Relaxed structures: BaSrIrGa

In BaSrIrGa, a fraction x of the Ga atoms was replaced by Al. Every composition used one cell of 12 atoms with 3 of these sites, and the atoms and the lattice relaxed.

BaSrIrGa (Cm), relaxed in PBEsol (our DFT code):
{"group": "Cm", "cell": {"a": 7.524, "b": 4.344, "c": 8.583, "beta": 106.95}, "sites": [["Ba", "2a", 0.0014, 0, 0.0034], ["Ga", "2a", 0.2547, 0.5, 0.2643], ["Ir", "2a", 0.4197, 0, 0.2591], ["Sr", "2a", 0.1673, 0, 0.5025]]}

BaSrIrGa (Cm), relaxed in SG4 (VASP):
{"group": "Cm", "cell": {"a": 7.524, "b": 4.343, "c": 8.63, "beta": 106.82}, "sites": [["Ba", "2a", 0.0017, 0, 0.0041], ["Ga", "2a", 0.2546, 0.5, 0.2639], ["Ir", "2a", 0.4194, 0, 0.2582], ["Sr", "2a", 0.1673, 0, 0.5031]]}

BaSrIrGa (Cm), relaxed in r2SCAN (our DFT code):
{"group": "Cm", "cell": {"a": 7.53, "b": 4.349, "c": 8.938, "beta": 106.4}, "sites": [["Ba", "2a", 0.0008, 0, 0.0034], ["Ga", "2a", 0.2548, 0.5, 0.2644], ["Ir", "2a", 0.4198, 0, 0.2596], ["Sr", "2a", 0.1678, 0, 0.5019]]}

Ba3Sr3Ir3AlGa2 (Cm), relaxed in SG4 (VASP):
{"group": "Cm", "cell": {"a": 7.495, "b": 12.991, "c": 8.687, "beta": 106.8}, "sites": [["Al", "2a", 0.2455, 0, 0.7364], ["Ba", "2a", 0.4973, 0.5, 0.9984], ["Ba", "4b", 0.0009, 0.332, 0.9981], ["Ga", "4b", 0.2453, 0.3334, 0.736], ["Ir", "2a", 0.0779, 0.5, 0.7418], ["Ir", "4b", 0.0822, 0.1653, 0.742], ["Sr", "2a", 0.3283, 0.5, 0.4945], ["Sr", "4b", 0.3324, 0.1681, 0.4944]]}

Ba3Sr3Ir3AlGa2 (Cm), relaxed in r2SCAN (our DFT code):
{"group": "Cm", "cell": {"a": 7.502, "b": 13.017, "c": 8.997, "beta": 106.74}, "sites": [["Al", "2a", 0.2454, 0, 0.7359], ["Ba", "2a", 0.4999, 0.5, 0.9991], ["Ba", "4b", 0.0039, 0.3319, 0.9988], ["Ga", "4b", 0.2451, 0.3334, 0.7356], ["Ir", "2a", 0.0768, 0.5, 0.7402], ["Ir", "4b", 0.0822, 0.1649, 0.7406], ["Sr", "2a", 0.3258, 0.5, 0.4957], ["Sr", "4b", 0.3301, 0.1683, 0.4955]]}

Ba3Sr3Ir3AlGa2 (Cm), relaxed in HSE06 (our DFT code):
{"group": "Cm", "cell": {"a": 7.505, "b": 13.023, "c": 9.025, "beta": 106.9}, "sites": [["Al", "2a", 0.2457, 0, 0.7365], ["Ba", "2a", 0.0012, 0, 0.9976], ["Ba", "4b", 0.0041, 0.3323, 0.9976], ["Ga", "4b", 0.2453, 0.3333, 0.7363], ["Ir", "2a", 0.0765, 0.5, 0.7408], ["Ir", "4b", 0.0828, 0.1645, 0.7412], ["Sr", "2a", 0.3256, 0.5, 0.4958], ["Sr", "4b", 0.3287, 0.1678, 0.4956]]}

Ba3Sr3Ir3Al2Ga (Cm), relaxed in SG4 (VASP):
{"group": "Cm", "cell": {"a": 7.472, "b": 12.951, "c": 8.738, "beta": 106.58}, "sites": [["Al", "4b", 0.2455, 0.3333, 0.7363], ["Ba", "2a", 0.0024, 0, 0], ["Ba", "4b", 0.4988, 0.1654, 0.0003], ["Ga", "2a", 0.2453, 0, 0.736], ["Ir", "2a", 0.0835, 0.5, 0.7422], ["Ir", "4b", 0.0795, 0.168, 0.742], ["Sr", "2a", 0.3333, 0.5, 0.4922], ["Sr", "4b", 0.3293, 0.1653, 0.4923]]}

Ba3Sr3Ir3Al2Ga (Cm), relaxed in HSE06 (our DFT code):
{"group": "Cm", "cell": {"a": 7.491, "b": 12.98, "c": 9.035, "beta": 106.23}, "sites": [["Al", "4b", 0.2456, 0.3333, 0.7365], ["Ba", "2a", 0.0023, 0, 0.9988], ["Ba", "4b", 0.4994, 0.1657, 0.9989], ["Ga", "2a", 0.2454, 0, 0.7362], ["Ir", "2a", 0.0844, 0.5, 0.7413], ["Ir", "4b", 0.0786, 0.1686, 0.741], ["Sr", "2a", 0.3325, 0.5, 0.4942], ["Sr", "4b", 0.3295, 0.1656, 0.4944]]}

BaSrIrAl (Cm), relaxed in PBEsol (our DFT code):
{"group": "Cm", "cell": {"a": 7.451, "b": 4.304, "c": 8.736, "beta": 106.52}, "sites": [["Al", "2a", 0.2546, 0.5, 0.264], ["Ba", "2a", 0.4989, 0.5, 0.9966], ["Ir", "2a", 0.4195, 0, 0.2589], ["Sr", "2a", 0.17, 0, 0.5098]]}

BaSrIrAl (Cm), relaxed in SG4 (VASP):
{"group": "Cm", "cell": {"a": 7.455, "b": 4.306, "c": 8.786, "beta": 106.47}, "sites": [["Al", "2a", 0.2546, 0.5, 0.2637], ["Ba", "2a", 0.4992, 0.5, 0.9981], ["Ir", "2a", 0.4192, 0, 0.2578], ["Sr", "2a", 0.1702, 0, 0.5096]]}
